Trigonal Bi3S4 from first principles

The starting structure is a calculated one from the Alexandria database (agm002182633).

How was it computed?
We optimised the atoms and lattice with plane-wave r2SCAN+D3(BJ) in our DFT code, keeping the symmetry. For comparison we relaxed it with rVV10 (our DFT code).

Computing times, on virtual CPUs of a shared Intel Xeon server
Method | k-points | One run
r2SCAN+D3(BJ) (our DFT code) | 10×10×10 | 2.6 min on 1 CPU
r2SCAN+D3(BJ) (VASP) | 10×10×10 | not given
rVV10 (our DFT code) | 10×10×10 | 96 s on 1 CPU
OFR2 (VASP) | 10×10×10 | not given
r2SCAN (VASP) | 10×10×10 | not given
HSE06+D3(BJ) (our DFT code) | 10×10×10 | 45 s on 16 CPUs
HSEsol (our DFT code) | 10×10×10 | 43 s on 16 CPUs
One run is the wall time to compute the 7-atom cell from scratch, at fixed geometry with those k-points, plus any analysis of its bands, orbitals and charges, which differs between methods.

The formation energy's elemental references include the S8 molecule. The density of states is a broadened average over interpolated bands, and can be 20% or more from the value at the Fermi level itself.

Where are the atoms?
The crystal is trigonal, R-3m (No. 166, hexagonal axes), with a = 4.186 Å, c = 36.201 Å. Its sites are S 6c (0, 0, 0.1293), 6c (0, 0, 0.2912); Bi 3a (0, 0, 0), 6c (0, 0, 0.4280).

What does the calculation predict?
Formation energy (eV/atom): r2SCAN+D3(BJ) gives −0.384, rVV10 gives −0.415
Volume per atom (Å³): r2SCAN+D3(BJ) gives 26.16, rVV10 gives 27.15
Density of states at E_F (states/eV per atom): r2SCAN+D3(BJ) gives 0.33, rVV10 gives 0.36
Highest phonon at Γ (cm⁻¹): rVV10 gives 237

It has no band gap in r2SCAN+D3(BJ), and the states at the Fermi level are mainly Bi p. It has none in HSE06+D3(BJ) or HSEsol either.

What is known of its stability?
At 0 K, rVV10 finds almost no stiffness against one strain.